Relaxed structures: SnSe2

In SnSe2, one Sn atom in 9 was replaced by Al or Bi. All runs used one cell of 27 atoms, in which the atoms and the lattice relaxed.

Al substituting for Sn in SnSe2 (P-3m1), 1 in 9, relaxed in r2SCAN+D3(BJ) (VASP):
{"group": "R-3m", "cell": {"a": 11.468, "c": 17.94}, "sites": [["Al", "3a", 0, 0, 0], ["Se", "18h", 0.1063, 0.2126, 0.0842], ["Se", "18h", 0.1107, 0.5554, 0.0869], ["Se", "18h", 0.111, 0.222, 0.7546], ["Sn", "6c", 0, 0, 0.3333], ["Sn", "18f", 0, 0.3305, 0]]}

Al substituting for Sn in SnSe2 (P-3m1), 1 in 9, relaxed in PBE+D3(BJ) (VASP):
{"group": "R-3m", "cell": {"a": 11.515, "c": 17.355}, "sites": [["Al", "3a", 0, 0, 0], ["Se", "18h", 0.1055, 0.2111, 0.088], ["Se", "18h", 0.1104, 0.5552, 0.0912], ["Se", "18h", 0.1109, 0.2219, 0.7585], ["Sn", "6c", 0, 0, 0.3339], ["Sn", "18f", 0, 0.3303, 0]]}

Bi substituting for Sn in SnSe2 (P-3m1), 1 in 9, relaxed in r2SCAN+D3(BJ) (VASP):
{"group": "R-3m", "cell": {"a": 11.543, "c": 18.625}, "sites": [["Bi", "3a", 0, 0, 0], ["Se", "18h", 0.0993, 0.5496, 0.7536], ["Se", "18h", 0.1105, 0.5553, 0.4184], ["Se", "18h", 0.1106, 0.2212, 0.4169], ["Sn", "6c", 0, 0, 0.3315], ["Sn", "18f", 0, 0.3344, 0]]}

Bi substituting for Sn in SnSe2 (P-3m1), 1 in 9, relaxed in PBE+D3(BJ) (VASP):
{"group": "R-3m", "cell": {"a": 11.627, "c": 17.703}, "sites": [["Bi", "3a", 0, 0, 0], ["Se", "18h", 0.098, 0.549, 0.7593], ["Se", "18h", 0.1096, 0.5548, 0.4246], ["Se", "18h", 0.11, 0.22, 0.4211], ["Sn", "6c", 0, 0, 0.3295], ["Sn", "18f", 0, 0.3338, 0]]}
